Relaxed structures: Mg2SSe

In Mg2SSe, a fraction x of the Mg atoms was replaced by Zn. Every composition used one cell of 8 atoms with 4 of these sites, and the atoms and the lattice relaxed.

Mg2SSe (I-42d), relaxed in LDA (CP2K):
{"group": "I-42d", "cell": {"a": 5.781, "c": 11.543}, "sites": [["Mg", "8d", 0.2343, 0.75, 0.625], ["S", "4b", 0, 0, 0.5], ["Se", "4a", 0, 0, 0]]}

Mg3ZnS2Se2 (C2), relaxed in r2SCAN (our DFT code):
{"group": "C2", "cell": {"a": 12.769, "b": 5.744, "c": 5.738, "beta": 116.35}, "sites": [["Mg", "2a", 0, 0.608, 0], ["Mg", "4c", 0.25, 0.1241, 0.2662], ["S", "4c", 0.1217, 0.3682, 0.3796], ["Se", "4c", 0.1221, 0.8836, 0.8646], ["Zn", "2b", 0, 0.1402, 0.5]]}

Mg3ZnS2Se2 (C2), relaxed in PBEsol (our DFT code):
{"group": "C2", "cell": {"a": 12.719, "b": 5.73, "c": 5.722, "beta": 116.31}, "sites": [["Mg", "2a", 0, 0.6076, 0], ["Mg", "4c", 0.25, 0.1238, 0.2666], ["S", "4c", 0.1212, 0.3673, 0.3802], ["Se", "4c", 0.1217, 0.8848, 0.863], ["Zn", "2b", 0, 0.1406, 0.5]]}

Mg3ZnS2Se2 (C2), relaxed in LDA (CP2K):
{"group": "C2", "cell": {"a": 12.66, "b": 5.709, "c": 5.697, "beta": 116.24}, "sites": [["Mg", "2a", 0, 0.6098, 0], ["Mg", "4c", 0.2499, 0.1221, 0.265], ["S", "4c", 0.1209, 0.366, 0.38], ["Se", "4c", 0.1212, 0.8855, 0.8606], ["Zn", "2b", 0, 0.1429, 0.5]]}

MgZnSSe (Cc), relaxed in LDA (CP2K):
{"group": "Cc", "cell": {"a": 7.962, "b": 7.962, "c": 6.818, "beta": 125.13}, "sites": [["Mg", "4a", 0.0088, 0.1317, 0.75], ["S", "4a", 0.3844, 0.1151, 0.0002], ["Se", "4a", 0.3643, 0.365, 0.4998], ["Zn", "4a", 0.4925, 0.1156, 0.7501]]}

MgZn3S2Se2 (C2), relaxed in r2SCAN (our DFT code):
{"group": "C2", "cell": {"a": 12.473, "b": 5.597, "c": 5.602, "beta": 116.38}, "sites": [["Mg", "2b", 0, 0.3937, 0.5], ["S", "4c", 0.1287, 0.6319, 0.8872], ["Se", "4c", 0.1277, 0.1165, 0.3708], ["Zn", "2a", 0, 0.8594, 0], ["Zn", "4c", 0.25, 0.375, 0.2343]]}

MgZn3S2Se2 (C2), relaxed in PBEsol (our DFT code):
{"group": "C2", "cell": {"a": 12.403, "b": 5.57, "c": 5.576, "beta": 116.35}, "sites": [["Mg", "2b", 0, 0.3949, 0.5], ["S", "4c", 0.1293, 0.6328, 0.8891], ["Se", "4c", 0.128, 0.1153, 0.3704], ["Zn", "2a", 0, 0.859, 0], ["Zn", "4c", 0.25, 0.3749, 0.2341]]}

MgZn3S2Se2 (C2), relaxed in LDA (CP2K):
{"group": "C2", "cell": {"a": 12.312, "b": 5.53, "c": 5.538, "beta": 116.3}, "sites": [["Mg", "2b", 0, 0.3922, 0.5], ["S", "4c", 0.1298, 0.6343, 0.8906], ["Se", "4c", 0.1288, 0.1143, 0.3694], ["Zn", "2a", 0, 0.8584, 0], ["Zn", "4c", 0.2499, 0.8761, 0.7667]]}

Zn2SSe (I-42d), relaxed in LDA (CP2K):
{"group": "I-42d", "cell": {"a": 5.449, "c": 10.886}, "sites": [["S", "4b", 0, 0, 0.5], ["Se", "4a", 0, 0, 0], ["Zn", "8d", 0.2329, 0.75, 0.625]]}
